Computed properties of Ta4CuAg2 (Cmmm)

Ta4CuAg2 was derived from Ta4Cu3 (P6/mmm) by replacing 66.7% of the Cu by Ni in an ordered pattern, then replacing Ni by Ag.

The geometry is from r2SCAN (500 eV cutoff) under symmetry constraints. Values from the hybrid HSE06, PBEsol and the machine-learned potential PET-OMat-S follow a separate relaxation.

Computing times, on virtual CPUs of a shared AMD EPYC server
Method | k-points | One run
r2SCAN | 9×9×8 | 87 s on 1 CPU
PBEsol | 9×9×8 | 65 s on 1 CPU
r2SCAN+rVV10 | 9×9×8 | 52 s on 1 CPU
HSE06 | 7×7×7 | 62 s on 6 CPUs
PET-OMat-S | n/a | under 1 s on 1 CPU
One run is the wall time to compute the 7-atom cell from scratch, at fixed geometry with those k-points, plus any analysis of its bands, orbitals and charges, which differs between methods.

HSE06 tends to make a metal's bands too wide and its moments too large, so a GGA is often nearer to measurement. The density of states is a broadened average over interpolated bands, and can be 20% or more from the value at the Fermi level itself.

Property | r2SCAN | HSE06 | PBEsol | PET-OMat-S
Formation energy (eV/atom) | 0.284 | 0.311 | 0.244 | 0.273
Volume per atom (Å³) | 16.72 | 16.83 | 16.40 | 16.96
Bulk modulus (GPa) | n/a | 185 | 196 | 172
Density of states at E_F (states/eV per atom) | 0.74 | 0.59 | 0.80 | n/a
Shear modulus (GPa) | n/a | 76 | 79 | 66
Debye temperature from elasticity (K) | n/a | 301 | 306 | 281
Highest phonon at Γ (cm⁻¹) | 309 | 307 | 317 | 310

It has no band gap in r2SCAN, and the states at the Fermi level are mainly Ta d. It has none in HSE06 either. The force field EAM disagrees on the shear modulus, giving 40 GPa.

At 0 K, r2SCAN finds no imaginary vibration at the zone centre. In r2SCAN it is unstable against its elements.

The crystal is orthorhombic, Cmmm (No. 65), with a = 5.140 Å, b = 8.822 Å, c = 5.163 Å. Its sites are Ag 4f (1/4, 1/4, 1/2); Cu 2c (0, 1/2, 1/2); Ta 4i (0, 0.338, 0), 4k (0, 0, 0.236).